Crystal record: CaUSi4 (Cm)

CaUSi4 was derived from USi2 (I41/amd) by making a 2 + 2 superlattice of U and Ca (001) planes, then rearranging the Ca and U atoms into a pattern of space group Cm.

Method
Structure relaxed by PBEsol in a DFT program. Relaxed separately: the machine-learned potential SevenNet-0.

Computing times, on virtual CPUs of a shared AMD EPYC server
Method | k-points | One run
PBEsol | 6×6×6 | 2.6 min on 12 CPUs
SevenNet-0 | n/a | under 1 s on 1 CPU
One run is the wall time to compute the 24-atom cell from scratch, at fixed geometry with those k-points, plus any analysis of its bands, orbitals and charges, which differs between methods.

In compounds of U, Np and Pu the orbital moment opposes the spin and is usually the larger, so a spin moment doesn't compare with a measured moment. Several 5f metals to which DFT gives moments, such as δ-Pu and UAl2, really have no magnetic order. Spin-orbit coupling is left out of the properties listed below, though it is strong in a 5f shell. PBEsol: Without a Hubbard U, the 5f levels lie too near the Fermi level, and PBEsol's volumes for magnetic 5f compounds are typically 4 to 5% below the measured ones. Bulk CaUSi4 (Cm order) was computed with parallel spins. At its relaxed geometry under PBEsol, the lower of two antiparallel starts ends about 25 meV per magnetic atom lower, so the moment, gap and stability given are not the ground state's. The k-mesh alone can make changes of about 3% in the density of states, so its trend here is hardly resolved.

Structure
The crystal is monoclinic, Cm (No. 8), with a = 7.925 Å, b = 7.905 Å, c = 14.594 Å, β = 105.5°. Its sites are Si 2a (0.789, 0, 0.5781), 2a (0.288, 0, 0.5758), 4b (0.291, 0.246, 0.0824), 2a (0.082, 0, 0.6621), 2a (0.580, 0, 0.6628), 4b (0.084, 0.254, 0.1667), 2a (0.172, 0, 0.8309), 2a (0.659, 0, 0.8318), 4b (0.168, 0.251, 0.3315), 4b (0.206, 0.249, 0.9183), 2a (0.708, 0, 0.4157), 2a (0.208, 0, 0.4137); Ca 4b (0.373, 0.252, 0.7475), 2a (0.877, 0, 0.2483), 2a (0.997, 0, 0.9990); U 2a (0.377, 0, 0.2496), 2a (0.499, 0, 0.0009), 4b (0.499, 0.250, 0.4964).

Stability
At 0 K, SevenNet-0 finds no imaginary vibration at the zone centre. In PBEsol another ordering, of space group Pmma, lies 15 meV/atom lower.

Properties
Formation energy (eV/atom): PBEsol gives −0.319, SevenNet-0 gives −0.348
Spin moment per atom (μB): PBEsol gives 0.34
Volume per atom (Å³): PBEsol gives 18.36, SevenNet-0 gives 19.18
Bulk modulus (GPa): SevenNet-0 gives 78

It has no band gap in PBEsol, and the states at the Fermi level are mainly U f. r2SCAN in a DFT program has no result, as it didn't converge within the allowed steps.